Crystal record: Cs2Au2Br3Cl3 (Fmm2)

The starting structure is that of CsAuBr3 (I4/mmm), with 1/2 of the Br replaced by Cl in one ordered arrangement.

PBEsol: plane-wave DFT (VASP), gave the structure
HSE06: hybrid DFT (VASP), at the PBEsol geometry
PET-OMAD-S: machine-learned potential, relaxed for itself

Computing times, on virtual CPUs of a shared server
Method | k-points | One run
PBEsol (VASP) | 4×4×4 | not given
r2SCAN+D3(BJ) (GPAW) | 4×4×4 | 4.6 min on 6 CPUs
HSE06 (VASP) | 2×2×2 | not given
PET-OMAD-S | n/a | under 1 s on 1 CPU
One run is the wall time to compute the 10-atom cell from scratch, at fixed geometry with those k-points, plus any analysis of its bands, orbitals and charges, which differs between methods.

The HSE06 k-mesh misses a band edge, which was reached by a step of 0.13 eV along the PBEsol bands. The formation energy's elemental references include the Br2 molecule. In PBEsol, the conduction edge lies off the points of symmetry and was only roughly located, which at times puts the electron mass 10% or more off. In PBEsol, the valence edge lies off the points of symmetry and was only roughly located, which at times puts the hole mass 10% or more off.

The crystal is orthorhombic (Fmm2). Its primitive cell in fractional coordinates:
a, b, c = 7.635, 7.559, 7.647 Å; α, β, γ = 60.28°, 59.29°, 60.43°
Cl 0.2867 0.7075 0.2925
Cl 0.7075 0.2867 0.7133
Cl 0.2231 0.2231 0.7769
Br 0.2353 0.77 0.7647
Br 0.7739 0.7739 0.2261
Br 0.77 0.2353 0.23
Cs 0.7508 0.7508 0.7492
Cs 0.2508 0.2508 0.2492
Au 0.0041 0.0041 0.9959
Au 0.4977 0.4977 0.5023

Property | Method and value
Band gap (eV) | PBEsol gives 0.43, HSE06 gives 0.80
Formation energy (eV/atom) | PBEsol gives −1.071, PET-OMAD-S gives −1.050
Volume per atom (Å³) | PBEsol gives 31.20, PET-OMAD-S gives 30.94
Bulk modulus (GPa) | PET-OMAD-S gives 15
Harmonic-mean electron mass (m_e) | PBEsol gives 0.131
Harmonic-mean hole mass (m_e) | PBEsol gives 0.13

In PBEsol the gap is nearly direct; the valence edge is mainly Au d and Br p; the conduction edge is mainly Au d and Br p. In GPAW, PBEsol gives a band gap of 0.32 eV.

At 0 K, PET-OMAD-S finds no imaginary vibration in a supercell of 80 atoms.